Relaxed structures: La4SbTe7

In La4SbTe7, one Te atom in 14 (site 2 of 5) was replaced by P, Se or I. All runs used one cell of 24 atoms, in which the atoms and the lattice relaxed.

La4SbTe7 (P-4m2), relaxed in r2SCAN (our DFT code):
{"group": "P-4m2", "cell": {"a": 4.526, "c": 18.826}, "sites": [["La", "2g", 0, 0.5, 0.3635], ["La", "2g", 0, 0.5, 0.8615], ["Sb", "1a", 0, 0, 0], ["Te", "1b", 0.5, 0.5, 0], ["Te", "1c", 0.5, 0.5, 0.5], ["Te", "1d", 0, 0, 0.5], ["Te", "2g", 0, 0.5, 0.1861], ["Te", "2g", 0, 0.5, 0.6824]]}

La4SbTe7 (P-4m2), relaxed in PBEsol (our DFT code):
{"group": "P-4m2", "cell": {"a": 4.453, "c": 18.445}, "sites": [["La", "2g", 0, 0.5, 0.3636], ["La", "2g", 0, 0.5, 0.8614], ["Sb", "1a", 0, 0, 0], ["Te", "1b", 0.5, 0.5, 0], ["Te", "1c", 0.5, 0.5, 0.5], ["Te", "1d", 0, 0, 0.5], ["Te", "2g", 0, 0.5, 0.1853], ["Te", "2g", 0, 0.5, 0.6817]]}

La4SbTe7 (P-4m2), relaxed in SOGGA (VASP):
{"group": "P-4m2", "cell": {"a": 4.43, "c": 18.316}, "sites": [["La", "2g", 0, 0.5, 0.3638], ["La", "2g", 0, 0.5, 0.8615], ["Sb", "1a", 0, 0, 0], ["Te", "1b", 0.5, 0.5, 0], ["Te", "1c", 0.5, 0.5, 0.5], ["Te", "1d", 0, 0, 0.5], ["Te", "2g", 0, 0.5, 0.1851], ["Te", "2g", 0, 0.5, 0.6815]]}

La4SbTe7 (P-4m2), relaxed in HSE06 (our DFT code):
{"group": "P-4m2", "cell": {"a": 4.496, "c": 18.724}, "sites": [["La", "2g", 0, 0.5, 0.364], ["La", "2g", 0, 0.5, 0.8617], ["Sb", "1a", 0, 0, 0], ["Te", "1b", 0.5, 0.5, 0], ["Te", "1c", 0.5, 0.5, 0.5], ["Te", "1d", 0, 0, 0.5], ["Te", "2g", 0, 0.5, 0.1863], ["Te", "2g", 0, 0.5, 0.6824]]}

P substituting for Te (site 2 of 5) in La4SbTe7 (P-4m2), 1 in 14, relaxed in r2SCAN (our DFT code):
{"group": "I-42m", "cell": {"a": 6.324, "c": 37.792}, "sites": [["La", "8i", 0.2384, 0.2384, 0.9341], ["La", "8i", 0.2496, 0.2496, 0.6797], ["P", "2a", 0, 0, 0], ["Sb", "4d", 0, 0.5, 0.25], ["Te", "2b", 0, 0, 0.5], ["Te", "4c", 0, 0.5, 0], ["Te", "4e", 0, 0, 0.2501], ["Te", "8i", 0.2441, 0.2441, 0.5908], ["Te", "8i", 0.2485, 0.2485, 0.8439]]}

P substituting for Te (site 2 of 5) in La4SbTe7 (P-4m2), 1 in 14, relaxed in PBEsol (our DFT code):
{"group": "I-42m", "cell": {"a": 6.225, "c": 37.023}, "sites": [["La", "8i", 0.2386, 0.2386, 0.934], ["La", "8i", 0.2497, 0.2497, 0.6799], ["P", "2a", 0, 0, 0], ["Sb", "4d", 0, 0.5, 0.25], ["Te", "2b", 0, 0, 0.5], ["Te", "4c", 0, 0.5, 0], ["Te", "4e", 0, 0, 0.2501], ["Te", "8i", 0.2432, 0.2432, 0.5906], ["Te", "8i", 0.2487, 0.2487, 0.8437]]}

P substituting for Te (site 2 of 5) in La4SbTe7 (P-4m2), 1 in 14, relaxed in SOGGA (VASP):
{"group": "I-42m", "cell": {"a": 6.191, "c": 36.771}, "sites": [["La", "8i", 0.2386, 0.2386, 0.9341], ["La", "8i", 0.2497, 0.2497, 0.68], ["P", "2a", 0, 0, 0], ["Sb", "4d", 0, 0.5, 0.25], ["Te", "2b", 0, 0, 0.5], ["Te", "4c", 0, 0.5, 0], ["Te", "4e", 0, 0, 0.25], ["Te", "8i", 0.2429, 0.2429, 0.5906], ["Te", "8i", 0.2488, 0.2488, 0.8437]]}

P substituting for Te (site 2 of 5) in La4SbTe7 (P-4m2), 1 in 14, relaxed in HSE06 (our DFT code):
{"group": "I-42m", "cell": {"a": 6.283, "c": 37.599}, "sites": [["La", "8i", 0.2383, 0.2383, 0.9343], ["La", "8i", 0.2496, 0.2496, 0.6799], ["P", "2a", 0, 0, 0], ["Sb", "4d", 0, 0.5, 0.25], ["Te", "2b", 0, 0, 0.5], ["Te", "4c", 0, 0.5, 0], ["Te", "4e", 0, 0, 0.2501], ["Te", "8i", 0.2437, 0.2437, 0.5909], ["Te", "8i", 0.2485, 0.2485, 0.8441]]}

Se substituting for Te (site 2 of 5) in La4SbTe7 (P-4m2), 1 in 14, relaxed in r2SCAN (our DFT code):
{"group": "I-42m", "cell": {"a": 6.366, "c": 37.589}, "sites": [["La", "8i", 0.2443, 0.2443, 0.9335], ["La", "8i", 0.2499, 0.2499, 0.68], ["Sb", "4d", 0, 0.5, 0.25], ["Se", "2a", 0, 0, 0], ["Te", "2b", 0, 0, 0.5], ["Te", "4c", 0, 0.5, 0], ["Te", "4e", 0, 0, 0.25], ["Te", "8i", 0.2476, 0.2476, 0.5906], ["Te", "8i", 0.2495, 0.2495, 0.8438]]}

Se substituting for Te (site 2 of 5) in La4SbTe7 (P-4m2), 1 in 14, relaxed in PBEsol (our DFT code):
{"group": "I-42m", "cell": {"a": 6.265, "c": 36.843}, "sites": [["La", "8i", 0.2444, 0.2444, 0.9334], ["La", "8i", 0.2499, 0.2499, 0.6801], ["Sb", "4d", 0, 0.5, 0.25], ["Se", "2a", 0, 0, 0], ["Te", "2b", 0, 0, 0.5], ["Te", "4c", 0, 0.5, 0], ["Te", "4e", 0, 0, 0.25], ["Te", "8i", 0.2471, 0.2471, 0.5904], ["Te", "8i", 0.2496, 0.2496, 0.8435]]}

Se substituting for Te (site 2 of 5) in La4SbTe7 (P-4m2), 1 in 14, relaxed in SOGGA (VASP):
{"group": "I-42m", "cell": {"a": 6.23, "c": 36.592}, "sites": [["La", "8i", 0.2443, 0.2443, 0.9335], ["La", "8i", 0.2499, 0.2499, 0.6802], ["Sb", "4d", 0, 0.5, 0.25], ["Se", "2a", 0, 0, 0], ["Te", "2b", 0, 0, 0.5], ["Te", "4c", 0, 0.5, 0], ["Te", "4e", 0, 0, 0.25], ["Te", "8i", 0.2468, 0.2468, 0.5903], ["Te", "8i", 0.2496, 0.2496, 0.8434]]}

Se substituting for Te (site 2 of 5) in La4SbTe7 (P-4m2), 1 in 14, relaxed in HSE06 (our DFT code):
{"group": "I-42m", "cell": {"a": 6.325, "c": 37.407}, "sites": [["La", "8i", 0.2443, 0.2443, 0.9337], ["La", "8i", 0.2499, 0.2499, 0.6802], ["Sb", "4d", 0, 0.5, 0.25], ["Se", "2a", 0, 0, 0], ["Te", "2b", 0, 0, 0.5], ["Te", "4c", 0, 0.5, 0], ["Te", "4e", 0, 0, 0.25], ["Te", "8i", 0.2473, 0.2473, 0.5907], ["Te", "8i", 0.2495, 0.2495, 0.8439]]}

I substituting for Te (site 2 of 5) in La4SbTe7 (P-4m2), 1 in 14, relaxed in r2SCAN (our DFT code):
{"group": "I-42m", "cell": {"a": 6.446, "c": 37.413}, "sites": [["I", "2a", 0, 0, 0], ["La", "8i", 0.2486, 0.2486, 0.4321], ["La", "8i", 0.2497, 0.2497, 0.1804], ["Sb", "4d", 0, 0.5, 0.25], ["Te", "2b", 0, 0, 0.5], ["Te", "4c", 0, 0.5, 0], ["Te", "4e", 0, 0, 0.25], ["Te", "8i", 0.2486, 0.2486, 0.0907], ["Te", "8i", 0.2493, 0.2493, 0.3431]]}

I substituting for Te (site 2 of 5) in La4SbTe7 (P-4m2), 1 in 14, relaxed in PBEsol (our DFT code):
{"group": "I-42m", "cell": {"a": 6.339, "c": 36.689}, "sites": [["I", "2a", 0, 0, 0], ["La", "8i", 0.2488, 0.2488, 0.4322], ["La", "8i", 0.2497, 0.2497, 0.1803], ["Sb", "4d", 0, 0.5, 0.25], ["Te", "2b", 0, 0, 0.5], ["Te", "4c", 0, 0.5, 0], ["Te", "4e", 0, 0, 0.25], ["Te", "8i", 0.2487, 0.2487, 0.0903], ["Te", "8i", 0.2494, 0.2494, 0.3427]]}

I substituting for Te (site 2 of 5) in La4SbTe7 (P-4m2), 1 in 14, relaxed in SOGGA (VASP):
{"group": "I-42m", "cell": {"a": 6.303, "c": 36.444}, "sites": [["I", "2a", 0, 0, 0], ["La", "8i", 0.249, 0.249, 0.4323], ["La", "8i", 0.2497, 0.2497, 0.1804], ["Sb", "4d", 0, 0.5, 0.25], ["Te", "2b", 0, 0, 0.5], ["Te", "4c", 0, 0.5, 0], ["Te", "4e", 0, 0, 0.25], ["Te", "8i", 0.2488, 0.2488, 0.0902], ["Te", "8i", 0.2494, 0.2494, 0.3426]]}

I substituting for Te (site 2 of 5) in La4SbTe7 (P-4m2), 1 in 14, relaxed in HSE06 (our DFT code):
{"group": "I-42m", "cell": {"a": 6.405, "c": 37.224}, "sites": [["I", "2a", 0, 0, 0], ["La", "8i", 0.2487, 0.2487, 0.4324], ["La", "8i", 0.2497, 0.2497, 0.1805], ["Sb", "4d", 0, 0.5, 0.25], ["Te", "2b", 0, 0, 0.5], ["Te", "4c", 0, 0.5, 0], ["Te", "4e", 0, 0, 0.25], ["Te", "8i", 0.2487, 0.2487, 0.0907], ["Te", "8i", 0.2494, 0.2494, 0.3433]]}
